Crystal record: HfZrGe2O8 (Amm2)

HfZrGe2O8 was built from HfZrTi2O8 (Amm2; itself made from HfO2 by substitution) by replacing Ti by Ge.

Method
PBEsol: plane-wave DFT (Quantum ESPRESSO), gave the structure
HSE06: hybrid DFT (VASP), at the PBEsol geometry
MACE-MPA-0: machine-learned potential, relaxed for itself

Computing times, on virtual CPUs of a shared server
Method | k-points | One run
PBEsol (Quantum ESPRESSO) | 7×4×4 | 1.8 min on 4 CPUs
r2SCAN (VASP) | 7×4×4 | not given
HSE06 (VASP) | 4×2×2 | not given
MACE-MPA-0 | n/a | under 1 s on 1 CPU
One run is the wall time to compute the 12-atom cell from scratch, at fixed geometry with those k-points, plus any analysis of its bands, orbitals and charges, which differs between methods.

A machine-learned potential finds that this structure, once disturbed, distorts and gains at least 108 meV per atom.

Structure
The crystal is orthorhombic (Amm2). Its primitive cell in fractional coordinates:
a, b, c = 3.442, 6.354, 6.354 Å; α, β, γ = 65.02°, 90°, 90°
O 0.5 0.33 0.33
O 0 0.1594 0.6575
O 0 0.9181 0.4216
O 0.5 0.0925 0.0925
O 0.5 0.8299 0.8299
O 0 0.6575 0.1594
O 0 0.4216 0.9181
O 0.5 0.5917 0.5917
Ge 0.5 0.9988 0.4991
Ge 0.5 0.4991 0.9988
Zr 0 0.0001 0.0001
Hf 0 0.5012 0.5012

Hf has 8 O at 1.97 to 2.52 Å; Zr has 8 O at 1.98 to 2.51 Å; Ge has 8 O at 1.91 to 2.43 Å.

Stability
At 0 K, MACE-MPA-0 finds it unstable, with imaginary vibration at the zone centre (down to 79i cm⁻¹).

Properties
Band gap (eV): PBEsol gives 1.06, HSE06 gives 2.60
Formation energy (eV/atom): PBEsol gives −2.426, MACE-MPA-0 gives −2.474
Volume per atom (Å³): PBEsol gives 10.50, MACE-MPA-0 gives 10.94
Harmonic-mean electron mass (m_e): PBEsol gives 0.255

In PBEsol the gap is nearly direct; the valence edge is mainly O p; the conduction edge is mainly Ge s and O p.